Relaxed structures: CaGa3Al

In CaGa3Al, one Al atom in 9 was replaced by Zn, Ge or Cd. All runs used one cell of 45 atoms, in which the atoms and the lattice relaxed.

CaGa3Al (I4mm), relaxed in PBEsol:
{"group": "I4mm", "cell": {"a": 4.318, "c": 10.68}, "sites": [["Al", "2a", 0, 0, 0.6224], ["Ca", "2a", 0, 0, 0.999], ["Ga", "2a", 0, 0, 0.3915], ["Ga", "4b", 0, 0.5, 0.2563]]}

CaGa3Al (I4mm), relaxed in r2SCAN+D3(BJ):
{"group": "I4mm", "cell": {"a": 4.307, "c": 10.662}, "sites": [["Al", "2a", 0, 0, 0.6226], ["Ca", "2a", 0, 0, 0.9989], ["Ga", "2a", 0, 0, 0.3917], ["Ga", "4b", 0, 0.5, 0.2562]]}

CaGa3Al (I4mm), relaxed in HSE06:
{"group": "I4mm", "cell": {"a": 4.367, "c": 10.793}, "sites": [["Al", "2a", 0, 0, 0.6223], ["Ca", "2a", 0, 0, 0], ["Ga", "2a", 0, 0, 0.3913], ["Ga", "4b", 0, 0.5, 0.2559]]}

Zn substituting for Al in CaGa3Al (I4mm), 1 in 9, relaxed in r2SCAN:
{"group": "I4mm", "cell": {"a": 12.966, "c": 10.743}, "sites": [["Al", "8c", 0.1671, 0.1671, 0.211], ["Al", "8d", 0, 0.3316, 0.7093], ["Ca", "2a", 0, 0, 0.3318], ["Ca", "8c", 0.1647, 0.1647, 0.8335], ["Ca", "8d", 0, 0.3331, 0.3347], ["Ga", "2a", 0, 0, 0.9409], ["Ga", "4b", 0, 0.5, 0.0772], ["Ga", "8c", 0.166, 0.166, 0.4417], ["Ga", "8d", 0, 0.1615, 0.5797], ["Ga", "8d", 0, 0.1664, 0.078], ["Ga", "8d", 0, 0.3331, 0.9409], ["Ga", "16e", 0.1669, 0.3331, 0.5764], ["Zn", "2a", 0, 0, 0.7167]]}

Zn substituting for Al in CaGa3Al (I4mm), 1 in 9, relaxed in PBEsol:
{"group": "I4mm", "cell": {"a": 12.903, "c": 10.704}, "sites": [["Al", "8c", 0.1671, 0.1671, 0.2115], ["Al", "8d", 0, 0.3316, 0.7099], ["Ca", "2a", 0, 0, 0.3313], ["Ca", "8c", 0.1649, 0.1649, 0.8334], ["Ca", "8d", 0, 0.3331, 0.3341], ["Ga", "2a", 0, 0, 0.9406], ["Ga", "4b", 0, 0.5, 0.0771], ["Ga", "8c", 0.1658, 0.1658, 0.4419], ["Ga", "8d", 0, 0.1614, 0.58], ["Ga", "8d", 0, 0.1664, 0.0776], ["Ga", "8d", 0, 0.3331, 0.9411], ["Ga", "16e", 0.1668, 0.333, 0.5761], ["Zn", "2a", 0, 0, 0.7171]]}

Zn substituting for Al in CaGa3Al (I4mm), 1 in 9, relaxed in r2SCAN+D3(BJ):
{"group": "I4mm", "cell": {"a": 12.864, "c": 10.69}, "sites": [["Al", "8c", 0.1671, 0.1671, 0.2114], ["Al", "8d", 0, 0.3316, 0.7097], ["Ca", "2a", 0, 0, 0.3316], ["Ca", "8c", 0.1648, 0.1648, "5/6"], ["Ca", "8d", 0, 0.3331, 0.3343], ["Ga", "2a", 0, 0, 0.9407], ["Ga", "4b", 0, 0.5, 0.0772], ["Ga", "8c", 0.1659, 0.1659, 0.4416], ["Ga", "8d", 0, 0.1616, 0.5798], ["Ga", "8d", 0, 0.1664, 0.0779], ["Ga", "8d", 0, 0.333, 0.9408], ["Ga", "16e", 0.1668, 0.3331, 0.5764], ["Zn", "2a", 0, 0, 0.7171]]}

Zn substituting for Al in CaGa3Al (I4mm), 1 in 9, relaxed in HSE06:
{"group": "I4mm", "cell": {"a": 13.036, "c": 10.839}, "sites": [["Al", "8c", 0.1673, 0.1673, 0.2117], ["Al", "8d", 0, 0.3316, 0.7104], ["Ca", "2a", 0, 0, 0.3307], ["Ca", "8c", 0.1649, 0.1649, 0.8327], ["Ca", "8d", 0, 0.333, 0.333], ["Ga", "2a", 0, 0, 0.9415], ["Ga", "4b", 0, 0.5, 0.0776], ["Ga", "8c", 0.1661, 0.1661, 0.4415], ["Ga", "8d", 0, 0.1623, 0.5791], ["Ga", "8d", 0, 0.1665, 0.0785], ["Ga", "8d", 0, 0.3331, 0.9412], ["Ga", "16e", 0.1666, 0.333, 0.5767], ["Zn", "2a", 0, 0, 0.7174]]}

Ge substituting for Al in CaGa3Al (I4mm), 1 in 9, relaxed in r2SCAN:
{"group": "I4mm", "cell": {"a": 13.059, "c": 10.672}, "sites": [["Al", "8c", 0.1659, 0.1659, 0.2109], ["Al", "8d", 0, 0.333, 0.7094], ["Ca", "2a", 0, 0, 0.3318], ["Ca", "8c", 0.167, 0.167, 0.8334], ["Ca", "8d", 0, 0.3346, 0.3336], ["Ga", "2a", 0, 0, 0.9466], ["Ga", "4b", 0, 0.5, 0.0762], ["Ga", "8c", 0.1659, 0.1659, 0.4437], ["Ga", "8d", 0, 0.1667, 0.5785], ["Ga", "8d", 0, 0.1688, 0.0764], ["Ga", "8d", 0, 0.3338, 0.9409], ["Ga", "16e", 0.1661, 0.3324, 0.0773], ["Ge", "2a", 0, 0, 0.7145]]}

Ge substituting for Al in CaGa3Al (I4mm), 1 in 9, relaxed in PBEsol:
{"group": "I4mm", "cell": {"a": 12.991, "c": 10.642}, "sites": [["Al", "8c", 0.166, 0.166, 0.2114], ["Al", "8d", 0, 0.3331, 0.71], ["Ca", "2a", 0, 0, 0.3313], ["Ca", "8c", 0.1671, 0.1671, 0.8331], ["Ca", "8d", 0, 0.3345, 0.3332], ["Ga", "2a", 0, 0, 0.9462], ["Ga", "4b", 0, 0.5, 0.0763], ["Ga", "8c", 0.1658, 0.1658, 0.4437], ["Ga", "8d", 0, 0.1666, 0.5785], ["Ga", "8d", 0, 0.1687, 0.0762], ["Ga", "8d", 0, 0.334, 0.9411], ["Ga", "16e", 0.1663, 0.3326, 0.0771], ["Ge", "2a", 0, 0, 0.7147]]}

Ge substituting for Al in CaGa3Al (I4mm), 1 in 9, relaxed in r2SCAN+D3(BJ):
{"group": "I4mm", "cell": {"a": 12.966, "c": 10.606}, "sites": [["Al", "8c", 0.1659, 0.1659, 0.2112], ["Al", "8d", 0, 0.3331, 0.7097], ["Ca", "2a", 0, 0, 0.3319], ["Ca", "8c", 0.1671, 0.1671, 0.8331], ["Ca", "8d", 0, 0.3344, 0.3334], ["Ga", "2a", 0, 0, 0.9462], ["Ga", "4b", 0, 0.5, 0.0763], ["Ga", "8c", 0.1659, 0.1659, 0.4436], ["Ga", "8d", 0, 0.1668, 0.5785], ["Ga", "8d", 0, 0.1687, 0.0763], ["Ga", "8d", 0, 0.3339, 0.9408], ["Ga", "16e", 0.1661, 0.3323, 0.0774], ["Ge", "2a", 0, 0, 0.7145]]}

Ge substituting for Al in CaGa3Al (I4mm), 1 in 9, relaxed in HSE06:
{"group": "I4mm", "cell": {"a": 13.129, "c": 10.757}, "sites": [["Al", "8c", 0.1658, 0.1658, 0.2117], ["Al", "8d", 0, 0.333, 0.7102], ["Ca", "2a", 0, 0, 0.3312], ["Ca", "8c", 0.1672, 0.1672, 0.8322], ["Ca", "8d", 0, 0.3346, 0.3323], ["Ga", "2a", 0, 0, 0.9456], ["Ga", "4b", 0, 0.5, 0.0764], ["Ga", "8c", 0.1659, 0.1659, 0.4438], ["Ga", "8d", 0, 0.1667, 0.579], ["Ga", "8d", 0, 0.1685, 0.0764], ["Ga", "8d", 0, 0.3338, 0.941], ["Ga", "16e", 0.1661, 0.3324, 0.0776], ["Ge", "2a", 0, 0, 0.7144]]}

Cd substituting for Al in CaGa3Al (I4mm), 1 in 9, relaxed in r2SCAN:
{"group": "I4mm", "cell": {"a": 13.005, "c": 10.798}, "sites": [["Al", "8c", 0.1686, 0.1686, 0.2102], ["Al", "8d", 0, 0.3323, 0.7106], ["Ca", "2a", 0, 0, 0.3336], ["Ca", "8c", 0.1657, 0.1657, 0.8381], ["Ca", "8d", 0, 0.333, 0.3323], ["Cd", "2a", 0, 0, 0.7159], ["Ga", "2a", 0, 0, 0.9522], ["Ga", "4b", 0, 0.5, 0.0776], ["Ga", "8c", 0.1674, 0.1674, 0.4396], ["Ga", "8d", 0, 0.1687, 0.0816], ["Ga", "8d", 0, 0.1694, 0.5717], ["Ga", "8d", 0, 0.3334, 0.9417], ["Ga", "16e", 0.1655, 0.3331, 0.5763]]}

Cd substituting for Al in CaGa3Al (I4mm), 1 in 9, relaxed in PBEsol:
{"group": "I4mm", "cell": {"a": 12.945, "c": 10.752}, "sites": [["Al", "8c", 0.1686, 0.1686, 0.2107], ["Al", "8d", 0, 0.3321, 0.7111], ["Ca", "2a", 0, 0, 0.3322], ["Ca", "8c", 0.1659, 0.1659, 0.8378], ["Ca", "8d", 0, 0.3331, 0.3321], ["Cd", "2a", 0, 0, 0.7166], ["Ga", "2a", 0, 0, 0.9522], ["Ga", "4b", 0, 0.5, 0.0774], ["Ga", "8c", 0.1673, 0.1673, 0.4398], ["Ga", "8d", 0, 0.1688, 0.572], ["Ga", "8d", 0, 0.1689, 0.0812], ["Ga", "8d", 0, 0.3335, 0.9417], ["Ga", "16e", 0.1655, 0.3331, 0.5761]]}

Cd substituting for Al in CaGa3Al (I4mm), 1 in 9, relaxed in r2SCAN+D3(BJ):
{"group": "I4mm", "cell": {"a": 12.903, "c": 10.747}, "sites": [["Al", "8c", 0.1686, 0.1686, 0.2106], ["Al", "8d", 0, 0.3322, 0.711], ["Ca", "2a", 0, 0, 0.3329], ["Ca", "8c", 0.1657, 0.1657, 0.8377], ["Ca", "8d", 0, 0.3331, 0.3321], ["Cd", "2a", 0, 0, 0.7165], ["Ga", "2a", 0, 0, 0.9522], ["Ga", "4b", 0, 0.5, 0.0777], ["Ga", "8c", 0.1674, 0.1674, 0.4394], ["Ga", "8d", 0, 0.1688, 0.0816], ["Ga", "8d", 0, 0.1692, 0.5717], ["Ga", "8d", 0, 0.3335, 0.9415], ["Ga", "16e", 0.1655, 0.333, 0.5763]]}

Cd substituting for Al in CaGa3Al (I4mm), 1 in 9, relaxed in HSE06:
{"group": "I4mm", "cell": {"a": 13.075, "c": 10.888}, "sites": [["Al", "8c", 0.1686, 0.1686, 0.2111], ["Al", "8d", 0, 0.3321, 0.7113], ["Ca", "2a", 0, 0, 0.3324], ["Ca", "8c", 0.1659, 0.1659, 0.8368], ["Ca", "8d", 0, 0.3329, 0.331], ["Cd", "2a", 0, 0, 0.7169], ["Ga", "2a", 0, 0, 0.9522], ["Ga", "4b", 0, 0.5, 0.0778], ["Ga", "8c", 0.1675, 0.1675, 0.4396], ["Ga", "8d", 0, 0.1687, 0.0819], ["Ga", "8d", 0, 0.1692, 0.5717], ["Ga", "8d", 0, 0.3334, 0.9417], ["Ga", "16e", 0.1655, 0.3331, 0.5766]]}
